Relaxed structures: InGaAl4P2Sb4

In InGaAl4P2Sb4, every Sb atom was replaced by As or Bi. Each began in the structure of InGaAl4P2Sb4, and the atoms and the lattice relaxed within its symmetry.

InGaAl4P2Sb4 (Cm), relaxed in r2SCAN (our DFT code):
{"group": "Cm", "cell": {"a": 7.346, "b": 12.697, "c": 7.346, "beta": 109.19}, "sites": [["Al", "4b", 0.4905, 0.345, 0.5075], ["Al", "4b", 0.4935, 0.1517, 0.0083], ["Ga", "2a", 0.0158, 0.5, 0.4845], ["In", "2a", 0.0157, 0, 0.9844], ["P", "2a", 0.3675, 0.5, 0.6079], ["P", "2a", 0.3912, 0, 0.1337], ["Sb", "4b", 0.3708, 0.3267, 0.1282], ["Sb", "4b", 0.3751, 0.1634, 0.6257]]}

InGaAl4P2Sb4 (Cm), relaxed in HISS+SOC (our DFT code):
{"group": "Cm", "cell": {"a": 7.308, "b": 12.629, "c": 7.307, "beta": 109.31}, "sites": [["Al", "4b", 0.0067, 0.348, 0.9917], ["Al", "4b", 0.0093, 0.1552, 0.4924], ["Ga", "2a", 0.4842, 0, 0.5154], ["In", "2a", 0.4845, 0.5, 0.0154], ["P", "2a", 0.1098, 0.5, 0.8667], ["P", "2a", 0.1322, 0, 0.391], ["Sb", "4b", 0.1247, 0.3368, 0.3746], ["Sb", "4b", 0.129, 0.1727, 0.8721]]}

InGaAl4P2Sb4 (Cm), relaxed in rev-vdW-DF2 (CP2K):
{"group": "Cm", "cell": {"a": 7.406, "b": 12.799, "c": 7.402, "beta": 109.12}, "sites": [["Al", "4b", 0.0069, 0.3488, 0.992], ["Al", "4b", 0.0099, 0.1546, 0.4937], ["Ga", "2a", 0.4831, 0, 0.5122], ["In", "2a", 0.4827, 0.5, 0.0154], ["P", "2a", 0.1072, 0.5, 0.8657], ["P", "2a", 0.1309, 0, 0.3924], ["Sb", "4b", 0.1261, 0.3356, 0.374], ["Sb", "4b", 0.1301, 0.1737, 0.8725]]}

InGaAl4P2As4 (Cm), relaxed in r2SCAN (our DFT code):
{"group": "Cm", "cell": {"a": 6.951, "b": 12.029, "c": 6.95, "beta": 109.3}, "sites": [["Al", "4b", 0.4971, 0.3349, 0.5021], ["Al", "4b", 0.498, 0.1617, 0.0025], ["As", "4b", 0.3684, 0.3244, 0.1297], ["As", "4b", 0.3748, 0.1649, 0.6267], ["Ga", "2a", 0.006, 0.5, 0.4949], ["In", "2a", 0.0048, 0, 0.9951], ["P", "2a", 0.3699, 0.5, 0.6062], ["P", "2a", 0.3927, 0, 0.1318]]}

InGaAl4P2As4 (Cm), relaxed in PBEsol (our DFT code):
{"group": "Cm", "cell": {"a": 6.939, "b": 12.009, "c": 6.938, "beta": 109.29}, "sites": [["Al", "4b", 0.0022, 0.3386, 0.9977], ["Al", "4b", 0.0028, 0.1649, 0.4976], ["As", "4b", 0.1251, 0.3354, 0.3736], ["As", "4b", 0.1313, 0.1754, 0.8704], ["Ga", "2a", 0.4939, 0, 0.5052], ["In", "2a", 0.495, 0.5, 0.0052], ["P", "2a", 0.108, 0.5, 0.8677], ["P", "2a", 0.1305, 0, 0.3933]]}

InGaAl4P2As4 (Cm), relaxed in HSE06 (our DFT code):
{"group": "Cm", "cell": {"a": 6.957, "b": 12.035, "c": 6.956, "beta": 109.33}, "sites": [["Al", "4b", 0.4971, 0.3351, 0.5023], ["Al", "4b", 0.4979, 0.1617, 0.0026], ["As", "4b", 0.3686, 0.3247, 0.1297], ["As", "4b", 0.3747, 0.165, 0.6267], ["Ga", "2a", 0.0061, 0.5, 0.4947], ["In", "2a", 0.0049, 0, 0.9949], ["P", "2a", 0.3704, 0.5, 0.6067], ["P", "2a", 0.3922, 0, 0.1312]]}

InGaAl4P2As4 (Cm), relaxed in HISS+SOC (our DFT code):
{"group": "Cm", "cell": {"a": 6.922, "b": 11.978, "c": 6.921, "beta": 109.33}, "sites": [["Al", "4b", 0.0021, 0.3383, 0.9974], ["Al", "4b", 0.0029, 0.1649, 0.4978], ["As", "4b", 0.125, 0.3353, 0.3736], ["As", "4b", 0.1311, 0.175, 0.8706], ["Ga", "2a", 0.494, 0, 0.5052], ["In", "2a", 0.4952, 0.5, 0.005], ["P", "2a", 0.1084, 0.5, 0.8683], ["P", "2a", 0.1301, 0, 0.3927]]}

InGaAl4P2Bi4 (Cm), relaxed in r2SCAN (our DFT code):
{"group": "Cm", "cell": {"a": 7.497, "b": 12.951, "c": 7.494, "beta": 109.18}, "sites": [["Al", "4b", 0.4883, 0.3491, 0.5091], ["Al", "4b", 0.4924, 0.1475, 0.0099], ["Bi", "4b", 0.3714, 0.3263, 0.1279], ["Bi", "4b", 0.375, 0.1635, 0.6252], ["Ga", "2a", 0.0197, 0.5, 0.4808], ["In", "2a", 0.0185, 0, 0.9819], ["P", "2a", 0.3668, 0.5, 0.6087], ["P", "2a", 0.3908, 0, 0.1344]]}

InGaAl4P2Bi4 (Cm), relaxed in PBEsol (our DFT code):
{"group": "Cm", "cell": {"a": 7.476, "b": 12.918, "c": 7.475, "beta": 109.32}, "sites": [["Al", "4b", 0.0076, 0.3531, 0.9903], ["Al", "4b", 0.0119, 0.1505, 0.4904], ["Bi", "4b", 0.1247, 0.3365, 0.3754], ["Bi", "4b", 0.1278, 0.1738, 0.8725], ["Ga", "2a", 0.4803, 0, 0.5193], ["In", "2a", 0.4812, 0.5, 0.0185], ["P", "2a", 0.1105, 0.5, 0.8648], ["P", "2a", 0.1341, 0, 0.3901]]}

InGaAl4P2Bi4 (Cm), relaxed in r2SCAN+SOC (our DFT code):
{"group": "Cm", "cell": {"a": 7.504, "b": 12.955, "c": 7.502, "beta": 109.3}, "sites": [["Al", "4b", 0.0079, 0.3523, 0.9899], ["Al", "4b", 0.0117, 0.1509, 0.4906], ["Bi", "4b", 0.1249, 0.3363, 0.3748], ["Bi", "4b", 0.1286, 0.1737, 0.872], ["Ga", "2a", 0.4801, 0, 0.5194], ["In", "2a", 0.4815, 0.5, 0.0184], ["P", "2a", 0.1093, 0.5, 0.866], ["P", "2a", 0.133, 0, 0.3914]]}

InGaAl4P2Bi4 (Cm), relaxed in HSE06 (our DFT code):
{"group": "Cm", "cell": {"a": 7.489, "b": 12.928, "c": 7.488, "beta": 109.27}, "sites": [["Al", "4b", 0.4887, 0.3488, 0.5091], ["Al", "4b", 0.4924, 0.1479, 0.0098], ["Bi", "4b", 0.3714, 0.3265, 0.128], ["Bi", "4b", 0.375, 0.1637, 0.6253], ["Ga", "2a", 0.0194, 0.5, 0.4809], ["In", "2a", 0.0183, 0, 0.9818], ["P", "2a", 0.3674, 0.5, 0.6093], ["P", "2a", 0.3899, 0, 0.1335]]}

InGaAl4P2Bi4 (Cm), relaxed in HISS+SOC (our DFT code):
{"group": "Cm", "cell": {"a": 7.449, "b": 12.858, "c": 7.449, "beta": 109.41}, "sites": [["Al", "4b", 0.0078, 0.3517, 0.9901], ["Al", "4b", 0.0113, 0.1515, 0.4909], ["Bi", "4b", 0.1247, 0.3365, 0.3749], ["Bi", "4b", 0.1286, 0.1732, 0.8722], ["Ga", "2a", 0.4805, 0, 0.519], ["In", "2a", 0.4819, 0.5, 0.018], ["P", "2a", 0.1102, 0.5, 0.8664], ["P", "2a", 0.1326, 0, 0.3904]]}

InGaAl4P2Bi4 (Cm), relaxed in rev-vdW-DF2 (CP2K):
{"group": "Cm", "cell": {"a": 7.569, "b": 13.085, "c": 7.567, "beta": 109.17}, "sites": [["Al", "4b", 0.0064, 0.3531, 0.9895], ["Al", "4b", 0.0125, 0.1499, 0.4912], ["Bi", "4b", 0.1263, 0.3352, 0.3739], ["Bi", "4b", 0.1274, 0.1739, 0.8722], ["Ga", "2a", 0.4833, 0, 0.5179], ["In", "2a", 0.4797, 0.5, 0.0199], ["P", "2a", 0.1078, 0.5, 0.8661], ["P", "2a", 0.134, 0, 0.3924]]}

InGaAl4P2As4 (Cm), held on the lattice of InGaAl4P2Sb4, relaxed in r2SCAN (our DFT code):
{"group": "Cm", "cell": {"a": 7.346, "b": 12.698, "c": 7.346, "beta": 109.19}, "sites": [["Al", "4b", 0.0016, 0.338, 0.9958], ["Al", "4b", 0.0038, 0.1646, 0.4989], ["As", "4b", 0.1256, 0.3344, 0.3727], ["As", "4b", 0.1316, 0.1749, 0.8702], ["Ga", "2a", 0.4932, 0, 0.5061], ["In", "2a", 0.4954, 0.5, 0.005], ["P", "2a", 0.1075, 0.5, 0.8706], ["P", "2a", 0.1285, 0, 0.3931]]}

InGaAl4P2As4 (Cm), held on the lattice of InGaAl4P2Sb4, relaxed in PBEsol (our DFT code):
{"group": "Cm", "cell": {"a": 7.32, "b": 12.654, "c": 7.319, "beta": 109.21}, "sites": [["Al", "4b", 0.4963, 0.3356, 0.5015], ["Al", "4b", 0.4982, 0.1617, 0.004], ["As", "4b", 0.3687, 0.3254, 0.1296], ["As", "4b", 0.3746, 0.1653, 0.627], ["Ga", "2a", 0.0068, 0.5, 0.4939], ["In", "2a", 0.0049, 0, 0.9947], ["P", "2a", 0.3711, 0.5, 0.6074], ["P", "2a", 0.3918, 0, 0.1299]]}

InGaAl4P2As4 (Cm), held on the lattice of InGaAl4P2Sb4, relaxed in HSE06 (our DFT code):
{"group": "Cm", "cell": {"a": 7.343, "b": 12.683, "c": 7.342, "beta": 109.26}, "sites": [["Al", "4b", 0.0018, 0.3381, 0.9958], ["Al", "4b", 0.0038, 0.1645, 0.4987], ["As", "4b", 0.1257, 0.3343, 0.3728], ["As", "4b", 0.1314, 0.1746, 0.8703], ["Ga", "2a", 0.4931, 0, 0.5061], ["In", "2a", 0.4952, 0.5, 0.0052], ["P", "2a", 0.1082, 0.5, 0.871], ["P", "2a", 0.1281, 0, 0.3925]]}

InGaAl4P2As4 (Cm), held on the lattice of InGaAl4P2Sb4, relaxed in HISS+SOC (our DFT code):
{"group": "Cm", "cell": {"a": 7.309, "b": 12.629, "c": 7.307, "beta": 109.33}, "sites": [["Al", "4b", 0.4962, 0.3356, 0.5012], ["Al", "4b", 0.4983, 0.1618, 0.0041], ["As", "4b", 0.369, 0.3258, 0.1293], ["As", "4b", 0.3747, 0.1652, 0.6268], ["Ga", "2a", 0.0067, 0.5, 0.4941], ["In", "2a", 0.0046, 0, 0.995], ["P", "2a", 0.3711, 0.5, 0.6083], ["P", "2a", 0.3911, 0, 0.1297]]}
